Computed properties of YSbGa4Al2N8 (I-4m2)

YSbGa4Al2N8 was built from InGa2AlN4 (P-42m; itself made from Ga3AlN4 by substitution) by replacing 50% of the In by Sc in an ordered pattern, then replacing In by Y, then replacing Sc by Sb.

PBE: plane-wave DFT (Quantum ESPRESSO), gave the structure
PET-OMat-S: machine-learned potential, relaxed for itself

Computing times, on virtual CPUs of a shared server
Method | k-points | One run
PBE (Quantum ESPRESSO) | 7×7×7 | 2.1 min on 12 CPUs
rSCAN (VASP) | 7×7×7 | not given
PET-OMat-S | n/a | under 1 s on 1 CPU
One run is the wall time to compute the 16-atom cell from scratch, at fixed geometry with those k-points, plus any analysis of its bands, orbitals and charges, which differs between methods.

A machine-learned potential finds that this structure, once disturbed, distorts and gains at least 9 meV per atom. The density of states is a broadened average over interpolated bands, and can be 20% or more from the value at the Fermi level itself.

The crystal is tetragonal (I-4m2). Its primitive cell in POSCAR format:
YSbGa4Al2N8
1.0
4.7417 0 4.6751
0 4.7417 4.6751
-4.7417 0 4.6751
N Al Ga Sb Y
8 2 4 1 1
Direct
0.3692 0.7727 0.5965
0.869 0.7781 0.0908
0.3692 0.2273 0.142
0.869 0.2219 0.6471
0.8529 0.7781 0.631
0.358 0.7727 0.1308
0.4092 0.2219 0.631
0.9035 0.2273 0.1308
0.0041 0 0.0041
0.4959 0 0.4959
0.0019 0.4961 0.0019
0.4981 0.5039 0.4981
0.4981 0 0.0019
0.0019 0 0.4981
0 0.5 0.5
0.5 0.5 0

At 0 K, PET-OMat-S finds it unstable against strain.

Property | Method and value
Formation energy (eV/atom) | PBE gives −0.459, PET-OMat-S gives −0.538
Volume per atom (Å³) | PBE gives 13.14, PET-OMat-S gives 13.09
Density of states within 0.4 eV of E_F (states/eV per atom) | PBE gives 0.13

It has no band gap in PBE.